Relaxed structures: In2TeSe

In In2TeSe, one In atom in 16 (next to 1 In and 3 Se) was replaced by Si, Cd or Sn. All runs used one cell of 32 atoms, in which the atoms and the lattice relaxed.

In2TeSe (P63mc), relaxed in r2SCAN+D3(BJ) (VASP):
{"group": "P6_3mc", "cell": {"a": 4.173, "c": 17.532}, "sites": [["In", "2b", "1/3", "2/3", 0.1669], ["In", "2b", "1/3", "2/3", 0.3257], ["Se", "2b", "1/3", "2/3", 0.5992], ["Te", "2b", "1/3", "2/3", 0.9083]]}

In2TeSe (P63mc), relaxed in rev-vdW-DF2 (VASP):
{"group": "P6_3mc", "cell": {"a": 4.212, "c": 17.409}, "sites": [["In", "2b", "1/3", "2/3", 0.1658], ["In", "2b", "1/3", "2/3", 0.3268], ["Se", "2b", "1/3", "2/3", 0.5966], ["Te", "2b", "1/3", "2/3", 0.9109]]}

Si substituting for In (next to 1 In and 3 Se) in In2TeSe (P63mc), 1 in 16, relaxed in r2SCAN+D3(BJ) (VASP):
{"group": "P3m1", "cell": {"a": 8.348, "c": 17.291}, "sites": [["In", "1a", 0, 0, 0.8154], ["In", "1b", "1/3", "2/3", 0.1672], ["In", "1b", "1/3", "2/3", 0.3288], ["In", "3d", 0.0086, 0.5043, 0.8263], ["In", "3d", 0.0123, 0.5062, 0.6655], ["In", "3d", 0.333, 0.1665, 0.3267], ["In", "3d", 0.3336, 0.1668, 0.1658], ["Se", "1a", 0, 0, 0.0976], ["Se", "1b", "1/3", "2/3", 0.5896], ["Se", "3d", 0.0008, 0.5004, 0.0975], ["Se", "3d", 0.297, 0.1485, 0.6064], ["Si", "1a", 0, 0, 0.6633], ["Te", "1a", 0, 0, 0.4105], ["Te", "1b", "1/3", "2/3", 0.916], ["Te", "3d", 0.3267, 0.1633, 0.904], ["Te", "3d", 0.5011, 0.0022, 0.4117]]}

Si substituting for In (next to 1 In and 3 Se) in In2TeSe (P63mc), 1 in 16, relaxed in rev-vdW-DF2 (VASP):
{"group": "P3m1", "cell": {"a": 8.398, "c": 17.242}, "sites": [["In", "1a", 0, 0, 0.8169], ["In", "1b", "1/3", "2/3", 0.1659], ["In", "1b", "1/3", "2/3", 0.3299], ["In", "3d", 0.0052, 0.5026, 0.8283], ["In", "3d", 0.0137, 0.5069, 0.6655], ["In", "3d", 0.3342, 0.1671, 0.1647], ["In", "3d", 0.3345, 0.1672, 0.3273], ["Se", "1a", 0, 0, 0.0947], ["Se", "1b", "1/3", "2/3", 0.5864], ["Se", "3d", 0.0002, 0.5001, 0.0938], ["Se", "3d", 0.2979, 0.149, 0.6024], ["Si", "1a", 0, 0, 0.6622], ["Te", "1a", 0, 0, 0.4117], ["Te", "1b", "1/3", "2/3", 0.9172], ["Te", "3d", 0.3256, 0.1628, 0.9083], ["Te", "3d", 0.5013, 0.0026, 0.4148]]}

Cd substituting for In (next to 1 In and 3 Se) in In2TeSe (P63mc), 1 in 16, spin-polarized, relaxed in r2SCAN+D3(BJ) (VASP):
{"group": "P3m1", "cell": {"a": 8.381, "c": 17.192}, "sites": [["Cd", "1a", 0, 0, 0.6602], ["In", "1a", 0, 0, 0.8207], ["In", "1b", "1/3", "2/3", 0.1658], ["In", "1b", "1/3", "2/3", 0.328], ["In", "3d", 0.3334, 0.1667, 0.3282], ["In", "3d", 0.3336, 0.1668, 0.1662], ["In", "3d", 0.5016, 0.0032, 0.8268], ["In", "3d", 0.5031, 0.0063, 0.6646], ["Se", "1a", 0, 0, 0.0985], ["Se", "1b", "1/3", "2/3", 0.6014], ["Se", "3d", 0.3387, 0.1693, 0.5971], ["Se", "3d", 0.5001, 0.0003, 0.098], ["Te", "1a", 0, 0, 0.4114], ["Te", "1b", "1/3", "2/3", 0.908], ["Te", "3d", 0.0002, 0.5001, 0.4114], ["Te", "3d", 0.3302, 0.1651, 0.9097]]}

Cd substituting for In (next to 1 In and 3 Se) in In2TeSe (P63mc), 1 in 16, spin-polarized, relaxed in rev-vdW-DF2 (VASP):
{"group": "P3m1", "cell": {"a": 8.434, "c": 17.19}, "sites": [["Cd", "1a", 0, 0, 0.6588], ["In", "1a", 0, 0, 0.82], ["In", "1b", "1/3", "2/3", 0.1652], ["In", "1b", "1/3", "2/3", 0.3287], ["In", "3d", 0.3336, 0.1668, 0.329], ["In", "3d", 0.3338, 0.1669, 0.1658], ["In", "3d", 0.502, 0.0039, 0.828], ["In", "3d", 0.5031, 0.0063, 0.6644], ["Se", "1a", 0, 0, 0.0963], ["Se", "1b", "1/3", "2/3", 0.5991], ["Se", "3d", 0.3387, 0.1694, 0.5946], ["Se", "3d", 0.5002, 0.0003, 0.0955], ["Te", "1a", 0, 0, 0.4134], ["Te", "1b", "1/3", "2/3", 0.91], ["Te", "3d", 0.0003, 0.5002, 0.4136], ["Te", "3d", 0.329, 0.1645, 0.912]]}

Sn substituting for In (next to 1 In and 3 Se) in In2TeSe (P63mc), 1 in 16, spin-polarized, relaxed in r2SCAN+D3(BJ) (VASP):
{"group": "P3m1", "cell": {"a": 8.385, "c": 17.454}, "sites": [["In", "1a", 0, 0, 0.8266], ["In", "1b", "1/3", "2/3", 0.1662], ["In", "1b", "1/3", "2/3", 0.3258], ["In", "3d", 0.0011, 0.5005, 0.6678], ["In", "3d", 0.3335, 0.1668, 0.1667], ["In", "3d", 0.3341, 0.167, 0.3263], ["In", "3d", 0.5001, 0.0001, 0.8271], ["Se", "1a", 0, 0, 0.0996], ["Se", "1b", "1/3", "2/3", 0.5993], ["Se", "3d", 0.3462, 0.1731, 0.5969], ["Se", "3d", 0.5002, 0.0004, 0.0991], ["Sn", "1a", 0, 0, 0.658], ["Te", "1a", 0, 0, 0.4085], ["Te", "1b", "1/3", "2/3", 0.9092], ["Te", "3d", 0.0006, 0.5003, 0.4088], ["Te", "3d", 0.3341, 0.1671, 0.9096]]}

Sn substituting for In (next to 1 In and 3 Se) in In2TeSe (P63mc), 1 in 16, spin-polarized, relaxed in rev-vdW-DF2 (VASP):
{"group": "P3m1", "cell": {"a": 8.436, "c": 17.396}, "sites": [["In", "1a", 0, 0, 0.8322], ["In", "1b", "1/3", "2/3", 0.1657], ["In", "1b", "1/3", "2/3", 0.3272], ["In", "3d", 0.0016, 0.5008, 0.6657], ["In", "3d", 0.3338, 0.1669, 0.1656], ["In", "3d", 0.3346, 0.1673, 0.327], ["In", "3d", 0.5005, 0.0009, 0.8272], ["Se", "1a", 0, 0, 0.0967], ["Se", "1b", "1/3", "2/3", 0.5952], ["Se", "3d", 0.3405, 0.1703, 0.5935], ["Se", "3d", 0.5, 0.0001, 0.0961], ["Sn", "1a", 0, 0, 0.6611], ["Te", "1a", 0, 0, 0.4104], ["Te", "1b", "1/3", "2/3", 0.9104], ["Te", "3d", 0.0001, 0.5001, 0.4118], ["Te", "3d", 0.3378, 0.1689, 0.9135]]}
